Relaxed structures: TiNiO3

In TiNiO3, every Ti atom was replaced by Al or Sc. Each began in the structure of TiNiO3, and the atoms and the lattice relaxed within its symmetry.

AlNiO3 (R3c), spin-polarized, unstable to distortion according to a learned potential, relaxed in PBEsol (VASP):
{"group": "R3c", "cell": {"a": 4.798, "c": 13.124}, "sites": [["Al", "6a", 0, 0, 0.302], ["Ni", "6a", 0, 0, 0.4992], ["O", "18b", 0.0095, 0.3087, 0.4007]]}

ScNiO3 (R3c), spin-polarized, relaxed in PBEsol (VASP):
{"group": "R3c", "cell": {"a": 5.096, "c": 13.319}, "sites": [["Ni", "6a", 0, 0, 0.4988], ["O", "18b", 0.0573, 0.3519, 0.0718], ["Sc", "6a", 0, 0, 0.2889]]}

AlNiO3 (R3c), held on the lattice of TiNiO3, spin-polarized, relaxed in r2SCAN (VASP):
{"group": "R3c", "cell": {"a": 5.011, "c": 13.814}, "sites": [["Al", "6a", 0, 0, 0.3022], ["Ni", "6a", 0, 0, 0.4977], ["O", "18b", 0.0153, 0.3076, 0.4011]]}

AlNiO3 (R3c), held on the lattice of TiNiO3, spin-polarized, relaxed in PBEsol (VASP):
{"group": "R3c", "cell": {"a": 4.964, "c": 13.796}, "sites": [["Al", "6a", 0, 0, 0.3028], ["Ni", "6a", 0, 0, 0.4978], ["O", "18b", 0.0114, 0.3064, 0.4009]]}
